Relaxed structures: Fe2Pt3Ni3

In Fe2Pt3Ni3, every Pt atom was replaced by Co or Au. Each began in the structure of Fe2Pt3Ni3, and the atoms and the lattice relaxed within its symmetry.

Fe2Pt3Ni3 (Pmmm), spin-polarized, relaxed in PBEsol (VASP):
{"group": "Pmmm", "cell": {"a": 3.731, "b": 3.744, "c": 7.215}, "sites": [["Fe", "2q", 0, 0, 0.2577], ["Ni", "1d", 0.5, 0, 0.5], ["Ni", "2t", 0.5, 0.5, 0.2553], ["Pt", "1b", 0.5, 0, 0], ["Pt", "1e", 0, 0.5, 0], ["Pt", "1g", 0, 0.5, 0.5]]}

Fe2Au3Ni3 (Pmmm), held on the lattice of Fe2Pt3Ni3, spin-polarized, relaxed in PBEsol (VASP):
{"group": "Pmmm", "cell": {"a": 3.731, "b": 3.744, "c": 7.215}, "sites": [["Au", "1b", 0.5, 0, 0], ["Au", "1e", 0, 0.5, 0], ["Au", "1g", 0, 0.5, 0.5], ["Fe", "2q", 0, 0, 0.2628], ["Ni", "1d", 0.5, 0, 0.5], ["Ni", "2t", 0.5, 0.5, 0.2612]]}
